Relaxed structures: Co2PdNi

Films of Co2PdNi with (11-20) faces were cut to different thicknesses. Each has the bulk's composition, and bare surfaces. Indices refer to the conventional cell of the ordered crystal (P-6m2). The in-plane lattice was held at the bulk's, and all atoms relaxed.

Co2PdNi (P-6m2), spin-polarized, relaxed in PBEsol:
{"group": "P-6m2", "cell": {"a": 2.562, "c": 8.215}, "sites": [["Co", "2i", "2/3", "1/3", 0.2357], ["Ni", "1a", 0, 0, 0], ["Pd", "1d", "1/3", "2/3", 0.5]]}

The (11-20) surface of Co2PdNi (P-6m2), 3.8 Å film, spin-polarized, relaxed in PBEsol:
12
Lattice="8.2145 0 0 0 4.4367 0 0 0 15.5615" pbc="T T F"
Pd 4.107 0.69 6.368
Ni 0 2.277 6.65
Co 1.948 3.686 6.686
Co 6.267 3.686 6.686
Ni 0 0.117 7.781
Co 2.015 1.454 7.781
Co 6.199 1.454 7.781
Pd 4.107 2.915 7.781
Ni 0 2.277 8.911
Co 1.948 3.686 8.875
Co 6.267 3.686 8.875
Pd 4.107 0.69 9.194

The (11-20) surface of Co2PdNi (P-6m2), 3.8 Å film, spin-polarized, relaxed in r2SCAN:
12
Lattice="8.3112 0 0 0 4.4553 0 0 0 15.5615" pbc="T T F"
Pd 4.156 0.695 6.336
Ni 0 2.259 6.643
Co 1.988 3.716 6.667
Co 6.323 3.716 6.667
Ni 0 0.057 7.781
Co 2.027 1.482 7.781
Co 6.284 1.482 7.781
Pd 4.156 2.939 7.781
Ni 0 2.259 8.919
Co 1.988 3.716 8.894
Co 6.323 3.716 8.894
Pd 4.156 0.695 9.225

The (11-20) surface of Co2PdNi (P-6m2), 5.1 Å film, spin-polarized, relaxed in PBEsol:
16
Lattice="8.2145 0 0 0 4.4367 0 0 0 16.8423" pbc="T T F"
Pd 4.107 0.677 6.316
Ni 0 2.34 6.725
Co 1.972 3.686 6.775
Co 6.243 3.686 6.775
Co 1.985 1.447 7.744
Co 6.229 1.447 7.744
Pd 4.107 2.901 7.717
Ni 0 0.083 7.755
Pd 4.107 0.683 9.125
Ni 0 2.301 9.087
Co 1.985 3.666 9.099
Co 6.229 3.666 9.099
Ni 0 0.122 10.117
Co 1.972 1.468 10.067
Co 6.243 1.468 10.067
Pd 4.107 2.895 10.526

The (11-20) surface of Co2PdNi (P-6m2), 5.1 Å film, spin-polarized, relaxed in r2SCAN:
16
Lattice="8.3112 0 0 0 4.4553 0 0 0 16.8423" pbc="T T F"
Pd 4.156 0.667 6.268
Ni 0 2.386 6.736
Co 2.014 3.692 6.77
Co 6.298 3.692 6.77
Ni 0 0.1 7.71
Co 1.989 1.456 7.738
Co 6.322 1.456 7.738
Pd 4.156 2.888 7.712
Pd 4.156 0.66 9.131
Ni 0 2.328 9.132
Co 1.989 3.683 9.104
Co 6.322 3.683 9.104
Ni 0 0.158 10.106
Co 2.014 1.464 10.072
Co 6.298 1.464 10.072
Pd 4.156 2.895 10.574

The (11-20) surface of Co2PdNi (P-6m2), 6.4 Å film, spin-polarized, relaxed in PBEsol:
20
Lattice="8.2145 0 0 0 4.4367 0 0 0 18.1231" pbc="T T F"
Pd 4.107 0.695 6.295
Ni 0 2.303 6.734
Co 1.951 3.709 6.757
Co 6.263 3.709 6.757
Pd 4.107 2.919 7.656
Ni 0 0.064 7.807
Co 1.983 1.457 7.81
Co 6.232 1.457 7.81
Pd 4.107 0.702 9.062
Ni 0 2.225 9.062
Co 1.963 3.67 9.062
Co 6.252 3.67 9.062
Ni 0 0.064 10.316
Co 1.983 1.457 10.313
Co 6.232 1.457 10.313
Pd 4.107 2.919 10.467
Ni 0 2.303 11.389
Co 1.951 3.709 11.366
Co 6.263 3.709 11.366
Pd 4.107 0.695 11.829

The (11-20) surface of Co2PdNi (P-6m2), 6.4 Å film, spin-polarized, relaxed in r2SCAN:
20
Lattice="8.3112 0 0 0 4.4553 0 0 0 18.1231" pbc="T T F"
Pd 4.156 0.668 6.232
Ni 0 2.337 6.734
Co 1.987 3.729 6.756
Co 6.324 3.729 6.756
Pd 4.156 2.9 7.631
Ni 0 0.081 7.793
Co 1.999 1.471 7.818
Co 6.312 1.471 7.818
Pd 4.156 0.684 9.062
Ni 0 2.254 9.062
Co 1.996 3.679 9.062
Co 6.315 3.679 9.062
Ni 0 0.081 10.33
Co 1.999 1.471 10.305
Co 6.312 1.471 10.305
Pd 4.156 2.9 10.492
Ni 0 2.337 11.389
Co 1.987 3.729 11.367
Co 6.324 3.729 11.367
Pd 4.156 0.668 11.891

The (11-20) surface of Co2PdNi (P-6m2), 7.7 Å film, spin-polarized, relaxed in PBEsol:
24
Lattice="8.2145 0 0 0 4.4367 0 0 0 19.4039" pbc="T T F"
Pd 4.107 0.687 6.244
Ni 0 2.328 6.758
Co 1.956 3.727 6.8
Co 6.259 3.727 6.8
Pd 4.107 2.908 7.635
Co 1.979 1.472 7.799
Co 6.236 1.472 7.799
Ni 0 0.08 7.855
Pd 4.107 0.69 8.997
Ni 0 2.219 9.087
Co 1.959 3.656 9.121
Co 6.256 3.656 9.121
Ni 0 0.001 10.317
Co 1.959 1.438 10.283
Co 6.256 1.438 10.283
Pd 4.107 2.909 10.407
Ni 0 2.298 11.549
Co 1.979 3.69 11.605
Co 6.236 3.69 11.605
Pd 4.107 0.689 11.768
Ni 0 0.109 12.646
Co 1.956 1.508 12.604
Co 6.259 1.508 12.604
Pd 4.107 2.905 13.159

The (11-20) surface of Co2PdNi (P-6m2), 7.7 Å film, spin-polarized, relaxed in r2SCAN:
24
Lattice="8.3112 0 0 0 4.4553 0 0 0 19.4039" pbc="T T F"
Pd 4.156 0.663 6.179
Ni 0 2.366 6.79
Co 1.997 3.754 6.81
Co 6.314 3.754 6.81
Pd 4.156 2.889 7.606
Ni 0 0.099 7.847
Co 2.011 1.485 7.786
Co 6.3 1.485 7.786
Pd 4.156 0.664 8.978
Ni 0 2.266 9.1
Co 1.994 3.654 9.148
Co 6.317 3.654 9.148
Ni 0 0.038 10.304
Co 1.994 1.427 10.256
Co 6.317 1.427 10.256
Pd 4.156 2.891 10.426
Ni 0 2.327 11.557
Co 2.011 3.712 11.618
Co 6.3 3.712 11.618
Pd 4.156 0.661 11.797
Ni 0 0.138 12.614
Co 1.997 1.526 12.594
Co 6.314 1.526 12.594
Pd 4.156 2.891 13.225
